Crystal record: Hf3Co2PtGe3 (Amm2)

This crystal was modelled from HfPtGe (Pnma) by relaxing it anew from a structure of space group P-62m, then replacing 66.7% of the Pt by Co in an ordered pattern.

How was it computed?
The geometry is from r2SCAN (VASP, 500 eV cutoff) under symmetry constraints. Values from PBEsol (GPAW) and the machine-learned potential SevenNet-l3i5 follow a separate relaxation.

Computing times, on virtual CPUs of a shared AMD EPYC server
Method | k-points | One run
r2SCAN (VASP) | 6×6×9 | not given
r2SCAN (GPAW) | 6×6×9 | 5.7 min on 8 CPUs
PBEsol (GPAW) | 6×6×9 | 88 s on 8 CPUs
SevenNet-l3i5 | n/a | under 1 s on 1 CPU
PBEsol+DMFT (w2dynamics) | 8×6×6 | not given
One run is the wall time to compute the 9-atom cell from scratch, at fixed geometry with those k-points, plus any analysis of its bands, orbitals and charges, which differs between methods. DMFT's k-points and times are for primitive cells, which can have fewer atoms, and one run covers its bands and all the iterations of its loop.

The properties listed below are for a state with no moment on Co. The density of states is a broadened average over interpolated bands, and can be 20% or more from the value at the Fermi level itself.

What does the calculation predict?
Property | r2SCAN | PBEsol | SevenNet-l3i5
Formation energy (eV/atom) | −0.714 | −0.777 | −0.744
Volume per atom (Å³) | 15.44 | 15.34 | 15.78
Bulk modulus (GPa) | n/a | n/a | 170
Density of states within 0.4 eV of E_F (states/eV per atom) | 0.59 | 0.64 | n/a

It has no band gap in r2SCAN, and the states at the Fermi level are mainly Co d and Hf d. Dynamical mean-field theory (PBEsol+DMFT in w2dynamics; U = 7.3 eV and J = 0.88 eV on Co d) describes the paramagnet at 600 K. Such results depend on U and J. The paramagnet is a Fermi liquid. It has a mass enhancement of 1.3 and no large unscreened d moment.

What is known of its stability?
At 0 K, SevenNet-l3i5 finds no imaginary vibration in a supercell of 72 atoms.

Where are the atoms?
The crystal is orthorhombic (Amm2). Its primitive cell in JSON:
{"lattice_angstrom": [[6.366, 0.0859, 0.0], [-3.1087, 5.5561, 0.0], [0.0, 0.0, 3.8995]], "species": ["Ge", "Ge", "Ge", "Hf", "Hf", "Hf", "Co", "Co", "Pt"], "fractional": [[0.9794, 0.9794, 0.0], [0.336, 0.682, 0.5], [0.682, 0.336, 0.5], [0.4324, 0.0066, 0.0], [0.5765, 0.5765, 0.0], [0.0066, 0.4324, 0.0], [0.7511, 0.9943, 0.5], [0.9943, 0.7511, 0.5], [0.2416, 0.2416, 0.5]]}